Relaxed structures from a DFT study of interstitial O in As2Se3 (P21/c)

They can include metastable forms and reference structures, such as a clean host or a free molecule. Learned potentials proposed many of the starting structures, and made any amorphous part.

A periodic cell (As24OSe36, charge -1, net moment 1 μB), relaxed in DD-RSH-CAM:
61
Lattice="0 9.9959 0 0.1042 0 12.0943 12.9675 0 0.0064" pbc="T T T"
As 3.854 6.706 0.135
As 8.13 6.654 0.069
As 12.537 6.831 0.086
Se 4.596 8.72 1.162
Se 8.773 8.658 1.157
Se 0.162 8.843 1.203
Se 6.187 1.976 1.461
Se 1.831 2.117 1.479
Se 10.534 2.133 1.498
Se 6.561 5.763 1.683
Se 11.039 5.852 1.694
Se 2.292 5.957 1.835
As 6.14 7.829 2.81
As 1.767 8.076 2.829
As 10.261 7.792 2.875
As 4.81 2.99 3.182
As 0.437 3.096 3.221
As 9.057 3.179 3.154
Se 4.178 0.902 4.173
Se 8.64 1.004 4.181
Se 12.876 0.971 4.191
Se 8.855 6.602 4.36
Se 4.697 6.895 4.522
Se 0.389 7.178 4.601
Se 10.42 4.238 4.746
Se 6.366 3.739 4.861
Se 2.063 3.809 4.855
As 2.68 1.749 5.879
As 7.069 1.694 5.872
As 11.293 1.754 5.884
As 6.121 8.071 6.123
As 1.944 8.2 6.2
As 10.192 8.814 6.174
O 11.203 0.167 6.739
Se 11.106 6.716 7.047
Se 2.507 6.106 7.194
Se 6.756 6.066 7.221
Se 4.113 2.875 7.506
Se 8.449 2.872 7.511
Se 12.704 2.927 7.522
Se 4.653 8.942 7.856
Se 8.589 9.167 7.972
Se 0.737 9.091 8.062
As 8.3 6.965 8.839
As 12.646 7.069 8.831
As 4.027 6.868 8.89
As 2.7 1.935 9.24
As 7.074 1.885 9.263
As 11.333 1.957 9.257
Se 6.448 3.997 10.218
Se 2.169 4.053 10.226
Se 10.779 4.078 10.223
Se 2.629 7.921 10.582
Se 6.851 7.864 10.572
Se 11.279 8.049 10.567
Se 4.253 1.139 10.907
Se 8.648 1.191 10.946
Se 12.917 1.222 10.926
As 4.93 3.181 11.927
As 0.6 3.284 11.909
As 9.271 3.269 11.939

A periodic cell (As24OSe36, charge -1, net moment 1 μB), relaxed in HSE06:
61
Lattice="0 9.9959 0 0.1042 0 12.0943 12.9675 0 0.0064" pbc="T T T"
As 8.058 6.734 0.101
As 12.531 6.731 0.087
As 3.869 6.751 0.117
Se 8.814 8.739 1.124
Se 0.194 8.75 1.169
Se 4.482 8.789 1.187
Se 1.85 2.041 1.511
Se 6.189 2.07 1.516
Se 10.491 2.064 1.527
Se 10.976 5.856 1.717
Se 2.351 5.903 1.817
Se 6.552 5.909 1.807
As 10.363 7.908 2.792
As 1.759 7.982 2.841
As 6.08 8.02 2.831
As 0.453 3.039 3.236
As 4.787 3.054 3.238
As 9.127 3.11 3.245
Se 4.22 0.944 4.222
Se 12.811 0.932 4.192
Se 8.498 1.004 4.214
Se 8.861 6.771 4.256
Se 0.389 6.98 4.543
Se 4.712 7.053 4.584
Se 2.026 3.789 4.895
Se 6.321 3.841 4.919
Se 10.704 3.818 4.906
O 11.05 9.009 5.474
As 2.679 1.742 5.916
As 11.285 1.706 5.902
As 7.01 1.794 5.933
As 9.941 8.026 6.183
As 1.737 8.21 6.159
As 6.078 8.281 6.187
Se 2.434 6.177 7.194
Se 6.828 6.285 7.234
Se 11.081 6.122 7.27
Se 4.06 2.921 7.548
Se 12.719 2.883 7.533
Se 8.404 2.97 7.554
Se 0.318 9.039 7.907
Se 4.543 9.065 7.882
Se 8.722 9.348 8.113
As 12.625 6.943 8.868
As 3.974 6.95 8.863
As 8.252 7.181 8.97
As 2.684 1.934 9.284
As 7.042 1.939 9.278
As 11.336 1.938 9.275
Se 2.106 4.04 10.267
Se 10.763 4.047 10.275
Se 6.425 4.054 10.268
Se 2.589 7.938 10.59
Se 11.26 7.955 10.598
Se 6.734 7.981 10.673
Se 4.26 1.192 10.951
Se 8.596 1.22 10.963
Se 12.896 1.183 10.96
As 0.587 3.229 11.976
As 4.914 3.243 11.971
As 9.245 3.269 11.992

A periodic cell (As24OSe36, charge -1, net moment 1 μB), relaxed in DD-RSH-CAM:
61
Lattice="0 9.9959 0 0.1042 0 12.0943 12.9675 0 0.0064" pbc="T T T"
As 8.062 6.739 0.102
As 12.532 6.732 0.087
As 3.869 6.752 0.118
Se 8.818 8.743 1.126
Se 0.197 8.751 1.167
Se 4.483 8.79 1.188
Se 1.847 2.035 1.511
Se 6.188 2.069 1.516
Se 10.489 2.062 1.526
Se 10.978 5.861 1.718
Se 2.352 5.905 1.818
Se 6.558 5.913 1.808
As 10.369 7.913 2.792
As 1.756 7.983 2.841
As 6.079 8.023 2.832
As 0.448 3.029 3.237
As 4.788 3.054 3.237
As 9.129 3.109 3.245
Se 4.22 0.946 4.222
Se 12.806 0.922 4.194
Se 8.496 1.004 4.213
Se 8.873 6.776 4.261
Se 0.385 6.984 4.543
Se 4.714 7.053 4.584
Se 2.02 3.786 4.894
Se 6.321 3.842 4.918
Se 10.706 3.811 4.907
O 11.035 9.008 5.484
As 2.678 1.742 5.916
As 11.281 1.699 5.903
As 7.01 1.796 5.932
As 9.942 8.027 6.185
As 1.734 8.21 6.158
As 6.077 8.281 6.188
Se 2.431 6.177 7.193
Se 6.83 6.286 7.235
Se 11.083 6.128 7.265
Se 4.057 2.923 7.547
Se 12.715 2.88 7.531
Se 8.403 2.971 7.553
Se 0.317 9.041 7.906
Se 4.542 9.063 7.882
Se 8.729 9.349 8.111
As 3.971 6.949 8.861
As 12.624 6.946 8.867
As 8.253 7.184 8.969
As 2.684 1.933 9.284
As 7.044 1.937 9.276
As 11.335 1.937 9.275
Se 2.105 4.037 10.268
Se 10.763 4.045 10.275
Se 6.426 4.051 10.268
Se 2.591 7.939 10.591
Se 11.262 7.958 10.598
Se 6.737 7.984 10.673
Se 4.261 1.191 10.949
Se 8.598 1.218 10.96
Se 12.896 1.18 10.958
As 0.586 3.225 11.976
As 4.915 3.241 11.969
As 9.244 3.268 11.991
